Relaxed structures: SrH2

Films of SrH2 were cut with (110), (111) or (311) faces. Each has the bulk's composition, and bare surfaces. The in-plane lattice was held at the bulk's, and all atoms relaxed.

The (110) surface of SrH2 (Fm-3m), 10.4 Å film, relaxed in PBE (VASP):
15
Lattice="4.1511 0 0 0 5.8705 0 0 0 21.3021" pbc="T T F"
H 0 1.563 6.533
H 0 4.308 6.533
Sr 2.076 2.935 6.661
Sr 0 0 8.512
H 2.076 1.469 8.589
H 2.076 4.401 8.589
H 0 1.464 10.651
Sr 2.076 2.935 10.651
H 0 4.406 10.651
H 2.076 1.469 12.713
H 2.076 4.401 12.713
Sr 0 0 12.79
Sr 2.076 2.935 14.641
H 0 1.563 14.769
H 0 4.308 14.769

The (111) surface of SrH2 (Fm-3m), 10.2 Å film, relaxed in PBE (VASP):
9
Lattice="4.1511 0 0 -2.0755 3.595 0 0 0 21.4733" pbc="T T F"
H 0 0 6.54
Sr 2.076 1.198 7.367
H 0 2.397 8.224
H 2.076 1.198 9.875
Sr 0 2.397 10.737
H 0 0 11.598
H 0 2.397 13.249
Sr 0 0 14.107
H 2.076 1.198 14.933

The (311) surface of SrH2 (Fm-3m), 10.6 Å film, relaxed in PBE (VASP):
18
Lattice="4.1511 0 0 -2.0755 6.8838 0 0 0 22.735" pbc="T T F"
H 0 6.028 6.572
Sr 0 3.819 7.229
H 0 1.498 7.616
H 2.076 3.334 8.165
Sr 2.076 0.565 8.536
H 0 4.932 9.33
H 2.076 6.804 9.983
Sr 2.076 4.404 10.634
H 2.076 1.902 10.763
H 0 3.73 11.972
Sr 0 1.228 12.101
H 2.076 5.712 12.752
H 2.076 0.7 13.405
Sr 0 5.067 14.199
H 0 2.298 14.57
H 2.076 4.134 15.119
Sr 2.076 1.813 15.506
H 0 6.488 16.163
